W4SO7 (R3)

This crystal was modelled from SnO2 (Pa-3) by replacing 12.5% of the O by S in an ordered pattern, then replacing Sn by W.

How was it computed?
The geometry is from r2SCAN (VASP, 520 eV cutoff) under symmetry constraints. Values from PBEsol (VASP), the machine-learned potential PET-OMat-S and SG4 (VASP) follow a separate relaxation.

Computing times, on virtual CPUs of a shared Intel Xeon server
Method | k-points | One run
r2SCAN (VASP) | 6×6×6 | 4.3 min on 1 CPU
PBEsol (VASP) | 6×6×6 | 2 min on 1 CPU
SG4 (VASP) | 6×6×6 | 2.1 min on 1 CPU
revTPSS (VASP) | 6×6×6 | 4.9 min on 1 CPU
HSE06 (VASP) | 3×3×3 | 2.3 min on 16 CPUs
PET-OMat-S | n/a | under 1 s on 1 CPU
One run is the wall time to compute the 12-atom cell from scratch, at fixed geometry with those k-points, plus any analysis of its bands, orbitals and charges, which differs between methods.

The formation energy's elemental references include the S8 molecule. Optical values are for the mean permittivity over polarisations, from direct transitions, broadened by 0.1 eV or more, and lack excitons, local fields and phonons. They have a k-mesh of their own (10×10×10), which can leave them a few per cent off. Free electrons have Gaussian fillings of 0.2 eV here, and an assumed damping of 0.1 eV. In tests on known metals, the reflectance of orange or red light was typically 5 points off, but up to 30 in coloured ones such as copper and gold. In tests on known crystals, the index and extinction at 193 nm were typically 0.1 off, and at times 0.6. SG4 is a GGA for solids, built on the semiclassical atom's expansion to fourth order.

Where are the atoms?
Trigonal, R3 (No. 146, hexagonal axes), with a = 7.671 Å, c = 7.772 Å
S 3a (0, 0, 0.311)
O 3a (0, 0, 0.666), 9b (0.4413, 0.0879, 0.241), 9b (0.2888, 0.3188, 0.112)
W 3a (0, 0, 0.014), 9b (0.1590, 0.3547, 0.316)

What is known of its stability?
At 0 K, PET-OMat-S finds no imaginary vibration at the zone centre.

What does the calculation predict?
Property | r2SCAN | PBEsol | PET-OMat-S | SG4
Formation energy (eV/atom) | −1.500 | −1.478 | n/a | n/a
Volume per atom (Å³) | 11.00 | 10.72 | 12.18 | 10.66
Reflectance at 589 nm (%) | 54.4 | 54.9 | n/a | 55.5
Refractive index at 589 nm | 1.93 | 1.85 | n/a | 1.88
Extinction coefficient at 193 nm | 1.37 | 1.39 | n/a | 1.39
Bulk modulus (GPa) | n/a | n/a | 205 | n/a

It has no band gap in r2SCAN, and the states at the Fermi level are mainly W d.